Relaxed structures: Cs2TeCl6

In Cs2TeCl6, a fraction x of the Cl atoms was replaced by Br. Every composition used one cell of 9 atoms with 6 of these sites, and the atoms and the lattice relaxed.

Cs2TeCl6 (Fm-3m), relaxed in PBE+D3(BJ) (Quantum ESPRESSO):
{"group": "Fm-3m", "cell": {"a": 10.52}, "sites": [["Cl", "24e", 0, 0, 0.2445], ["Cs", "8c", 0.25, 0.25, 0.25], ["Te", "4a", 0, 0, 0]]}

Cs2TeBr3Cl3 (Fmm2), relaxed in PBE+D3(BJ) (Quantum ESPRESSO):
{"group": "Fmm2", "cell": {"a": 10.662, "b": 10.816, "c": 10.8}, "sites": [["Br", "4a", 0, 0, 0.2507], ["Br", "8d", 0.2438, 0, 0.4994], ["Cl", "4a", 0, 0, 0.7594], ["Cl", "8c", 0, 0.238, 0.9984], ["Cs", "8b", 0.25, 0.25, 0.248], ["Te", "4a", 0, 0, 0.9984]]}

Cs2TeBr6 (Fm-3m), relaxed in PBEsol (VASP):
{"group": "Fm-3m", "cell": {"a": 10.868}, "sites": [["Br", "24e", 0, 0, 0.2492], ["Cs", "8c", 0.25, 0.25, 0.25], ["Te", "4a", 0, 0, 0]]}

Cs2TeBr6 (Fm-3m), relaxed in PBE+D3(BJ) (Quantum ESPRESSO):
{"group": "Fm-3m", "cell": {"a": 10.964}, "sites": [["Br", "24e", 0, 0, 0.2494], ["Cs", "8c", 0.25, 0.25, 0.25], ["Te", "4a", 0, 0, 0]]}
